Relaxed structures: Hf2Zr2CN3

In Hf2Zr2CN3, every Zr atom was replaced by Ti or Nb. Each began in the structure of Hf2Zr2CN3, and the atoms and the lattice relaxed within its symmetry.

Hf2Zr2CN3 (P-3m1), relaxed in r2SCAN (our DFT code):
{"group": "P-3m1", "cell": {"a": 3.188, "c": 10.971}, "sites": [["C", "1b", 0, 0, 0.5], ["Hf", "2d", "1/3", "2/3", 0.3785], ["N", "1a", 0, 0, 0], ["N", "2c", 0, 0, 0.2485], ["Zr", "2d", "1/3", "2/3", 0.8747]]}

Hf2Zr2CN3 (P-3m1), relaxed in optB86b-vdW (VASP):
{"group": "P-3m1", "cell": {"a": 3.182, "c": 10.952}, "sites": [["C", "1b", 0, 0, 0.5], ["Hf", "2d", "1/3", "2/3", 0.378], ["N", "1a", 0, 0, 0], ["N", "2c", 0, 0, 0.2489], ["Zr", "2d", "1/3", "2/3", 0.8744]]}

Hf2Zr2CN3 (P-3m1), relaxed in r2SCAN+rVV10 (VASP):
{"group": "P-3m1", "cell": {"a": 3.18, "c": 10.945}, "sites": [["C", "1b", 0, 0, 0.5], ["Hf", "2d", "1/3", "2/3", 0.3785], ["N", "1a", 0, 0, 0], ["N", "2c", 0, 0, 0.2492], ["Zr", "2d", "1/3", "2/3", 0.8745]]}

Hf2Zr2CN3 (P-3m1), relaxed in OFR2 (VASP):
{"group": "P-3m1", "cell": {"a": 3.176, "c": 10.917}, "sites": [["C", "1b", 0, 0, 0.5], ["Hf", "2d", "1/3", "2/3", 0.3779], ["N", "1a", 0, 0, 0], ["N", "2c", 0, 0, 0.2492], ["Zr", "2d", "1/3", "2/3", 0.8744]]}

Hf2Zr2CN3 (P-3m1), relaxed in HSE03 (our DFT code):
{"group": "P-3m1", "cell": {"a": 3.184, "c": 10.926}, "sites": [["C", "1b", 0, 0, 0.5], ["Hf", "2d", "1/3", "2/3", 0.3781], ["N", "1a", 0, 0, 0], ["N", "2c", 0, 0, 0.2474], ["Zr", "2d", "1/3", "2/3", 0.8754]]}

Hf2Zr2CN3 (P-3m1), relaxed in HSE06 (our DFT code):
{"group": "P-3m1", "cell": {"a": 3.183, "c": 10.92}, "sites": [["C", "1b", 0, 0, 0.5], ["Hf", "2d", "1/3", "2/3", 0.3781], ["N", "1a", 0, 0, 0], ["N", "2c", 0, 0, 0.2473], ["Zr", "2d", "1/3", "2/3", 0.8756]]}

Hf2Zr2CN3 (P-3m1), relaxed in WC (SIESTA):
{"group": "P-3m1", "cell": {"a": 3.177, "c": 10.933}, "sites": [["C", "1b", 0, 0, 0.5], ["Hf", "2d", "1/3", "2/3", 0.3782], ["N", "1a", 0, 0, 0], ["N", "2c", 0, 0, 0.249], ["Zr", "2d", "1/3", "2/3", 0.8743]]}

Hf2Ti2CN3 (P-3m1), relaxed in PBEsol (our DFT code):
{"group": "P-3m1", "cell": {"a": 3.05, "c": 10.528}, "sites": [["C", "1b", 0, 0, 0.5], ["Hf", "2d", "1/3", "2/3", 0.3708], ["N", "1a", 0, 0, 0], ["N", "2c", 0, 0, 0.2359], ["Ti", "2d", "1/3", "2/3", 0.8814]]}

Hf2Ti2CN3 (P-3m1), relaxed in optB86b-vdW (VASP):
{"group": "P-3m1", "cell": {"a": 3.065, "c": 10.594}, "sites": [["C", "1b", 0, 0, 0.5], ["Hf", "2d", "1/3", "2/3", 0.3709], ["N", "1a", 0, 0, 0], ["N", "2c", 0, 0, 0.2366], ["Ti", "2d", "1/3", "2/3", 0.8813]]}

Hf2Ti2CN3 (P-3m1), relaxed in r2SCAN+rVV10 (VASP):
{"group": "P-3m1", "cell": {"a": 3.062, "c": 10.588}, "sites": [["C", "1b", 0, 0, 0.5], ["Hf", "2d", "1/3", "2/3", 0.3715], ["N", "1a", 0, 0, 0], ["N", "2c", 0, 0, 0.2374], ["Ti", "2d", "1/3", "2/3", 0.881]]}

Hf2Ti2CN3 (P-3m1), relaxed in OFR2 (VASP):
{"group": "P-3m1", "cell": {"a": 3.059, "c": 10.565}, "sites": [["C", "1b", 0, 0, 0.5], ["Hf", "2d", "1/3", "2/3", 0.371], ["N", "1a", 0, 0, 0], ["N", "2c", 0, 0, 0.2368], ["Ti", "2d", "1/3", "2/3", 0.8811]]}

Hf2Ti2CN3 (P-3m1), relaxed in HSE03 (our DFT code):
{"group": "P-3m1", "cell": {"a": 3.06, "c": 10.579}, "sites": [["C", "1b", 0, 0, 0.5], ["Hf", "2d", "1/3", "2/3", 0.3714], ["N", "1a", 0, 0, 0], ["N", "2c", 0, 0, 0.2354], ["Ti", "2d", "1/3", "2/3", 0.8823]]}

Hf2Ti2CN3 (P-3m1), relaxed in HSE06 (our DFT code):
{"group": "P-3m1", "cell": {"a": 3.059, "c": 10.571}, "sites": [["C", "1b", 0, 0, 0.5], ["Hf", "2d", "1/3", "2/3", 0.3715], ["N", "1a", 0, 0, 0], ["N", "2c", 0, 0, 0.2353], ["Ti", "2d", "1/3", "2/3", 0.8825]]}

Hf2Nb2CN3 (P-3m1), relaxed in PBEsol (our DFT code):
{"group": "P-3m1", "cell": {"a": 3.066, "c": 10.917}, "sites": [["C", "1b", 0, 0, 0.5], ["Hf", "2d", "1/3", "2/3", 0.3778], ["N", "1a", 0, 0, 0], ["N", "2c", 0, 0, 0.2423], ["Nb", "2d", "1/3", "2/3", 0.8751]]}

Hf2Nb2CN3 (P-3m1), relaxed in optB86b-vdW (VASP):
{"group": "P-3m1", "cell": {"a": 3.077, "c": 10.988}, "sites": [["C", "1b", 0, 0, 0.5], ["Hf", "2d", "1/3", "2/3", 0.3779], ["N", "1a", 0, 0, 0], ["N", "2c", 0, 0, 0.243], ["Nb", "2d", "1/3", "2/3", 0.8749]]}

Hf2Nb2CN3 (P-3m1), relaxed in r2SCAN+rVV10 (VASP):
{"group": "P-3m1", "cell": {"a": 3.073, "c": 10.991}, "sites": [["C", "1b", 0, 0, 0.5], ["Hf", "2d", "1/3", "2/3", 0.3787], ["N", "1a", 0, 0, 0], ["N", "2c", 0, 0, 0.2439], ["Nb", "2d", "1/3", "2/3", 0.8745]]}

Hf2Nb2CN3 (P-3m1), relaxed in OFR2 (VASP):
{"group": "P-3m1", "cell": {"a": 3.071, "c": 10.966}, "sites": [["C", "1b", 0, 0, 0.5], ["Hf", "2d", "1/3", "2/3", 0.3781], ["N", "1a", 0, 0, 0], ["N", "2c", 0, 0, 0.2435], ["Nb", "2d", "1/3", "2/3", 0.8747]]}

Hf2Nb2CN3 (P-3m1), relaxed in HSE03 (our DFT code):
{"group": "P-3m1", "cell": {"a": 3.072, "c": 10.979}, "sites": [["C", "1b", 0, 0, 0.5], ["Hf", "2d", "1/3", "2/3", 0.3782], ["N", "1a", 0, 0, 0], ["N", "2c", 0, 0, 0.2423], ["Nb", "2d", "1/3", "2/3", 0.8751]]}

Hf2Nb2CN3 (P-3m1), relaxed in HSE06 (our DFT code):
{"group": "P-3m1", "cell": {"a": 3.07, "c": 10.977}, "sites": [["C", "1b", 0, 0, 0.5], ["Hf", "2d", "1/3", "2/3", 0.3783], ["N", "1a", 0, 0, 0], ["N", "2c", 0, 0, 0.2424], ["Nb", "2d", "1/3", "2/3", 0.8751]]}

Hf2Nb2CN3 (P-3m1), relaxed in WC (SIESTA):
{"group": "P-3m1", "cell": {"a": 3.076, "c": 10.969}, "sites": [["C", "1b", 0, 0, 0.5], ["Hf", "2d", "1/3", "2/3", 0.3782], ["N", "1a", 0, 0, 0], ["N", "2c", 0, 0, 0.2431], ["Nb", "2d", "1/3", "2/3", 0.8748]]}

Hf2Ti2CN3 (P-3m1), held on the lattice of Hf2Zr2CN3, relaxed in r2SCAN (our DFT code):
{"group": "P-3m1", "cell": {"a": 3.188, "c": 10.971}, "sites": [["C", "1b", 0, 0, 0.5], ["Hf", "2d", "1/3", "2/3", 0.3732], ["N", "1a", 0, 0, 0], ["N", "2c", 0, 0, 0.2383], ["Ti", "2d", "1/3", "2/3", 0.8806]]}

Hf2Ti2CN3 (P-3m1), held on the lattice of Hf2Zr2CN3, relaxed in PBEsol (our DFT code):
{"group": "P-3m1", "cell": {"a": 3.168, "c": 10.882}, "sites": [["C", "1b", 0, 0, 0.5], ["Hf", "2d", "1/3", "2/3", 0.3724], ["N", "1a", 0, 0, 0], ["N", "2c", 0, 0, 0.2376], ["Ti", "2d", "1/3", "2/3", 0.8806]]}

Hf2Ti2CN3 (P-3m1), held on the lattice of Hf2Zr2CN3, relaxed in optB86b-vdW (VASP):
{"group": "P-3m1", "cell": {"a": 3.182, "c": 10.952}, "sites": [["C", "1b", 0, 0, 0.5], ["Hf", "2d", "1/3", "2/3", 0.3726], ["N", "1a", 0, 0, 0], ["N", "2c", 0, 0, 0.2385], ["Ti", "2d", "1/3", "2/3", 0.8804]]}

Hf2Ti2CN3 (P-3m1), held on the lattice of Hf2Zr2CN3, relaxed in r2SCAN+rVV10 (VASP):
{"group": "P-3m1", "cell": {"a": 3.18, "c": 10.945}, "sites": [["C", "1b", 0, 0, 0.5], ["Hf", "2d", "1/3", "2/3", 0.3732], ["N", "1a", 0, 0, 0], ["N", "2c", 0, 0, 0.2391], ["Ti", "2d", "1/3", "2/3", 0.8804]]}

Hf2Ti2CN3 (P-3m1), held on the lattice of Hf2Zr2CN3, relaxed in OFR2 (VASP):
{"group": "P-3m1", "cell": {"a": 3.176, "c": 10.917}, "sites": [["C", "1b", 0, 0, 0.5], ["Hf", "2d", "1/3", "2/3", 0.3727], ["N", "1a", 0, 0, 0], ["N", "2c", 0, 0, 0.2385], ["Ti", "2d", "1/3", "2/3", 0.8803]]}

Hf2Ti2CN3 (P-3m1), held on the lattice of Hf2Zr2CN3, relaxed in HSE03 (our DFT code):
{"group": "P-3m1", "cell": {"a": 3.184, "c": 10.926}, "sites": [["C", "1b", 0, 0, 0.5], ["Hf", "2d", "1/3", "2/3", 0.3731], ["N", "1a", 0, 0, 0], ["N", "2c", 0, 0, 0.2368], ["Ti", "2d", "1/3", "2/3", 0.8817]]}

Hf2Ti2CN3 (P-3m1), held on the lattice of Hf2Zr2CN3, relaxed in HSE06 (our DFT code):
{"group": "P-3m1", "cell": {"a": 3.183, "c": 10.92}, "sites": [["C", "1b", 0, 0, 0.5], ["Hf", "2d", "1/3", "2/3", 0.3732], ["N", "1a", 0, 0, 0], ["N", "2c", 0, 0, 0.2367], ["Ti", "2d", "1/3", "2/3", 0.882]]}
